Relaxed structures: TaRuN

Films of TaRuN with (100) faces were cut to different thicknesses. Each has the bulk's composition, and bare surfaces. Indices refer to the conventional cell of the ordered crystal (P4/nmm). The in-plane lattice was held at the bulk's, and all atoms relaxed.

The (100) surface of TaRuN (P4/nmm), 4.5 Å film, relaxed in PBE (VASP):
9
Lattice="3.0236 0 0 0 7.9801 0 0 0 16.0236" pbc="T T F"
N 1.512 4.905 6.447
Ta 1.512 2.945 6.545
Ru 1.512 7.004 6.759
Ru 0 0.812 8.012
N 0 2.921 8.012
Ta 0 5.162 8.012
Ru 1.512 7.004 9.265
Ta 1.512 2.945 9.479
N 1.512 4.905 9.577

The (100) surface of TaRuN (P4/nmm), 6.0 Å film, relaxed in PBE (VASP):
12
Lattice="3.0236 0 0 0 7.9801 0 0 0 17.5354" pbc="T T F"
N 1.512 4.778 6.422
Ta 1.512 2.771 6.649
Ru 1.512 7.025 6.77
Ta 0 5.219 7.861
Ru 0 0.836 7.979
N 0 2.975 8.103
N 1.512 5.005 9.432
Ru 1.512 7.145 9.556
Ta 1.512 2.761 9.675
Ru 0 0.955 10.766
Ta 0 5.209 10.886
N 0 3.202 11.113

The (100) surface of TaRuN (P4/nmm), 7.6 Å film, relaxed in PBE (VASP):
15
Lattice="3.0236 0 0 0 7.9801 0 0 0 19.0472" pbc="T T F"
N 1.512 4.914 6.478
Ta 1.512 2.961 6.564
Ru 1.512 6.932 6.854
Ru 0 0.853 7.598
N 0 2.983 8.048
Ta 0 5.207 8.06
Ta 1.512 2.441 9.524
N 1.512 4.712 9.524
Ru 1.512 7.688 9.524
N 0 2.983 10.999
Ta 0 5.207 10.987
Ru 0 0.853 11.449
Ru 1.512 6.932 12.193
Ta 1.512 2.961 12.483
N 1.512 4.914 12.569
